Relaxed structures: GaSe

The amount of Ir in GaSe was varied, by putting it in place of one Se atom (site 2 of 2) in cells of 32 and 8 atoms. In each cell the atoms and the lattice relaxed.

Ir substituting for Se (site 2 of 2) in GaSe (P-6m2), 6.25% Ir, relaxed in r2SCAN+D3(BJ) (VASP):
{"group": "P3m1", "cell": {"a": 7.539, "c": 15.281}, "sites": [["Ga", "1b", "1/3", "2/3", 0.4071], ["Ga", "1b", "1/3", "2/3", 0.5684], ["Ga", "1c", "2/3", "1/3", 0.0849], ["Ga", "1c", "2/3", "1/3", 0.9266], ["Ga", "3d", 0.1459, 0.2918, 0.0909], ["Ga", "3d", 0.1632, 0.3264, 0.9303], ["Ga", "3d", 0.3332, 0.1666, 0.5735], ["Ga", "3d", 0.334, 0.167, 0.4149], ["Ir", "1a", 0, 0, 0.1834], ["Se", "1a", 0, 0, 0.8483], ["Se", "1c", "2/3", "1/3", 0.3407], ["Se", "1c", "2/3", "1/3", 0.6482], ["Se", "3d", 0.0026, 0.5013, 0.1498], ["Se", "3d", 0.0032, 0.5016, 0.8557], ["Se", "3d", 0.1618, 0.3237, 0.3359], ["Se", "3d", 0.1682, 0.3364, 0.6465]]}

Ir substituting for Se (site 2 of 2) in GaSe (P-6m2), 6.25% Ir, relaxed in rev-vdW-DF2 (VASP):
{"group": "P3m1", "cell": {"a": 7.606, "c": 15.199}, "sites": [["Ga", "1b", "1/3", "2/3", 0.4011], ["Ga", "1b", "1/3", "2/3", 0.5669], ["Ga", "1c", "2/3", "1/3", 0.0858], ["Ga", "1c", "2/3", "1/3", 0.9258], ["Ga", "3d", 0.1441, 0.2883, 0.0934], ["Ga", "3d", 0.1624, 0.3248, 0.9303], ["Ga", "3d", 0.3335, 0.1667, 0.5748], ["Ga", "3d", 0.335, 0.1675, 0.414], ["Ir", "1a", 0, 0, 0.1917], ["Se", "1a", 0, 0, 0.8444], ["Se", "1c", "2/3", "1/3", 0.3371], ["Se", "1c", "2/3", "1/3", 0.6516], ["Se", "3d", 0.0031, 0.5015, 0.1532], ["Se", "3d", 0.0041, 0.502, 0.8537], ["Se", "3d", 0.1585, 0.317, 0.3305], ["Se", "3d", 0.1689, 0.3377, 0.6488]]}

Ir substituting for Se (site 2 of 2) in GaSe (P-6m2), 25% Ir, spin-polarized, relaxed in r2SCAN+D3(BJ) (VASP):
8
Lattice="3.6599 0 0 -1.83 3.1696 0 0 0 15.2824" pbc="T T T"
Ga 0 0 1.417
Ir 1.83 1.057 2.645
Se 0 0 4.986
Ga 0 2.113 6.25
Ga 0 2.113 8.677
Se 0 0 9.87
Se 1.83 1.057 13.041
Ga 0 0 14.243

Ir substituting for Se (site 2 of 2) in GaSe (P-6m2), 25% Ir, spin-polarized, relaxed in rev-vdW-DF2 (VASP):
8
Lattice="3.6909 0 0 -1.8454 3.1964 0 0 0 15.2367" pbc="T T T"
Ga 0 0 1.448
Ir 1.845 1.065 2.697
Se 0 0 4.887
Ga 0 2.131 6.205
Ga 0 2.131 8.661
Se 0 0 9.884
Se 1.845 1.065 12.967
Ga 0 0 14.198
